BeTiCTe (I212121)

BeTiCTe was modelled from BeSnCTe (I212121; itself made from BeSnP2 by substitution) by replacing Sn by Ti.

r2SCAN: meta-GGA DFT (VASP), gave the structure
PBEsol: plane-wave DFT (GPAW), relaxed for itself
PET-MAD-S 1.6: machine-learned potential, relaxed for itself

Computing times, on virtual CPUs of a shared server
Method | k-points | One run
r2SCAN (VASP) | 10×10×10 | not given
PBEsol (GPAW) | 10×10×10 | 3.7 min on 8 CPUs
PET-MAD-S 1.6 | n/a | under 1 s on 1 CPU
One run is the wall time to compute the 8-atom cell from scratch, at fixed geometry with those k-points, plus any analysis of its bands, orbitals and charges, which differs between methods.

A machine-learned potential finds that this structure, once disturbed, distorts and gains at least 154 meV per atom. The density of states is a broadened average over interpolated bands, and can be 20% or more from the value at the Fermi level itself. The formation energy's elemental references include diamond-cubic C.

Formation energy (eV/atom): r2SCAN gives −0.064, PBEsol gives 0.070, PET-MAD-S 1.6 gives −0.070
Volume per atom (Å³): r2SCAN gives 18.09, PBEsol gives 17.33, PET-MAD-S 1.6 gives 17.56
Bulk modulus (GPa): PET-MAD-S 1.6 gives 76
Density of states at E_F (states/eV per atom): r2SCAN gives 0.53, PBEsol gives 0.48

It has no band gap in r2SCAN, and the states at the Fermi level are mainly Ti d and Te p.

At 0 K, PET-MAD-S 1.6 finds it unstable, with imaginary vibration in a supercell of 64 atoms (down to 51i cm⁻¹).

The crystal is orthorhombic (I212121). Its primitive cell in fractional coordinates:
a, b, c = 7.157, 7.157, 7.157 Å; α, β, γ = 141.63°, 140.15°, 56.52°
Be 0.2649 0.0149 0.25
Be 0.2351 0.4851 0.75
C 0.0022 0.25 0.2522
C 0.4978 0.75 0.2478
Ti 0.8319 0.5819 0.25
Ti 0.6681 0.9181 0.75
Te 0.25 0.0137 0.7637
Te 0.75 0.4863 0.7363